Relaxed structures: Nb3Si5C8

In Nb3Si5C8, every Nb atom was replaced by V, Zr, Ta or W. Each began in the structure of Nb3Si5C8, and the atoms and the lattice relaxed within its symmetry.

V3Si5C8 (P3m1), spin-polarized, relaxed in r2SCAN (VASP):
{"group": "P3m1", "cell": {"a": 3.109, "c": 20.798}, "sites": [["C", "1a", 0, 0, 0.0027], ["C", "1a", 0, 0, 0.2437], ["C", "1a", 0, 0, 0.4951], ["C", "1a", 0, 0, 0.7478], ["C", "1b", "1/3", "2/3", 0.1232], ["C", "1b", "1/3", "2/3", 0.6289], ["C", "1c", "2/3", "1/3", 0.3763], ["C", "1c", "2/3", "1/3", 0.8827], ["Si", "1a", 0, 0, 0.0944], ["Si", "1b", "1/3", "2/3", 0.2155], ["Si", "1b", "1/3", "2/3", 0.7206], ["Si", "1c", "2/3", "1/3", 0.468], ["Si", "1c", "2/3", "1/3", 0.9731], ["V", "1a", 0, 0, 0.3407], ["V", "1a", 0, 0, 0.5932], ["V", "1a", 0, 0, 0.8461]]}

V3Si5C8 (P3m1), spin-polarized, relaxed in PBEsol (VASP):
{"group": "P3m1", "cell": {"a": 3.096, "c": 20.718}, "sites": [["C", "1a", 0, 0, 0.0024], ["C", "1a", 0, 0, 0.2448], ["C", "1a", 0, 0, 0.4951], ["C", "1a", 0, 0, 0.7483], ["C", "1b", "1/3", "2/3", 0.1236], ["C", "1b", "1/3", "2/3", 0.628], ["C", "1c", "2/3", "1/3", 0.3753], ["C", "1c", "2/3", "1/3", 0.8814], ["Si", "1a", 0, 0, 0.0946], ["Si", "1b", "1/3", "2/3", 0.2163], ["Si", "1b", "1/3", "2/3", 0.7214], ["Si", "1c", "2/3", "1/3", 0.4689], ["Si", "1c", "2/3", "1/3", 0.9724], ["V", "1a", 0, 0, 0.3412], ["V", "1a", 0, 0, 0.5928], ["V", "1a", 0, 0, 0.8455]]}

Zr3Si5C8 (P3m1), relaxed in r2SCAN (VASP):
{"group": "P3m1", "cell": {"a": 3.272, "c": 21.7}, "sites": [["C", "1a", 0, 0, 0.0049], ["C", "1a", 0, 0, 0.2336], ["C", "1a", 0, 0, 0.4901], ["C", "1a", 0, 0, 0.7468], ["C", "1b", "1/3", "2/3", 0.1191], ["C", "1b", "1/3", "2/3", 0.6358], ["C", "1c", "2/3", "1/3", 0.3792], ["C", "1c", "2/3", "1/3", 0.8927], ["Si", "1a", 0, 0, 0.0933], ["Si", "1b", "1/3", "2/3", 0.2079], ["Si", "1b", "1/3", "2/3", 0.7212], ["Si", "1c", "2/3", "1/3", 0.4646], ["Si", "1c", "2/3", "1/3", 0.9783], ["Zr", "1a", 0, 0, 0.3383], ["Zr", "1a", 0, 0, 0.5948], ["Zr", "1a", 0, 0, 0.8515]]}

Zr3Si5C8 (P3m1), relaxed in PBEsol (VASP):
{"group": "P3m1", "cell": {"a": 3.259, "c": 21.652}, "sites": [["C", "1a", 0, 0, 0.005], ["C", "1a", 0, 0, 0.2336], ["C", "1a", 0, 0, 0.49], ["C", "1a", 0, 0, 0.7467], ["C", "1b", "1/3", "2/3", 0.1191], ["C", "1b", "1/3", "2/3", 0.6357], ["C", "1c", "2/3", "1/3", 0.3791], ["C", "1c", "2/3", "1/3", 0.8925], ["Si", "1a", 0, 0, 0.0937], ["Si", "1b", "1/3", "2/3", 0.2083], ["Si", "1b", "1/3", "2/3", 0.7216], ["Si", "1c", "2/3", "1/3", 0.4649], ["Si", "1c", "2/3", "1/3", 0.9785], ["Zr", "1a", 0, 0, 0.3379], ["Zr", "1a", 0, 0, 0.5944], ["Zr", "1a", 0, 0, 0.8511]]}

V3Si5C8 (P3m1), held on the lattice of Nb3Si5C8, spin-polarized, relaxed in r2SCAN (VASP):
{"group": "P3m1", "cell": {"a": 3.183, "c": 21.596}, "sites": [["C", "1a", 0, 0, 0.003], ["C", "1a", 0, 0, 0.2434], ["C", "1a", 0, 0, 0.4948], ["C", "1a", 0, 0, 0.7481], ["C", "1b", "1/3", "2/3", 0.123], ["C", "1b", "1/3", "2/3", 0.6291], ["C", "1c", "2/3", "1/3", 0.3759], ["C", "1c", "2/3", "1/3", 0.8836], ["Si", "1a", 0, 0, 0.0941], ["Si", "1b", "1/3", "2/3", 0.2148], ["Si", "1b", "1/3", "2/3", 0.7207], ["Si", "1c", "2/3", "1/3", 0.4675], ["Si", "1c", "2/3", "1/3", 0.9734], ["V", "1a", 0, 0, 0.3403], ["V", "1a", 0, 0, 0.5934], ["V", "1a", 0, 0, 0.8469]]}

V3Si5C8 (P3m1), held on the lattice of Nb3Si5C8, spin-polarized, relaxed in PBEsol (VASP):
{"group": "P3m1", "cell": {"a": 3.17, "c": 21.571}, "sites": [["C", "1a", 0, 0, 0.0027], ["C", "1a", 0, 0, 0.2443], ["C", "1a", 0, 0, 0.4956], ["C", "1a", 0, 0, 0.7487], ["C", "1b", "1/3", "2/3", 0.1233], ["C", "1b", "1/3", "2/3", 0.6279], ["C", "1c", "2/3", "1/3", 0.375], ["C", "1c", "2/3", "1/3", 0.8823], ["Si", "1a", 0, 0, 0.0942], ["Si", "1b", "1/3", "2/3", 0.2155], ["Si", "1b", "1/3", "2/3", 0.7215], ["Si", "1c", "2/3", "1/3", 0.4686], ["Si", "1c", "2/3", "1/3", 0.9728], ["V", "1a", 0, 0, 0.3405], ["V", "1a", 0, 0, 0.593], ["V", "1a", 0, 0, 0.8461]]}
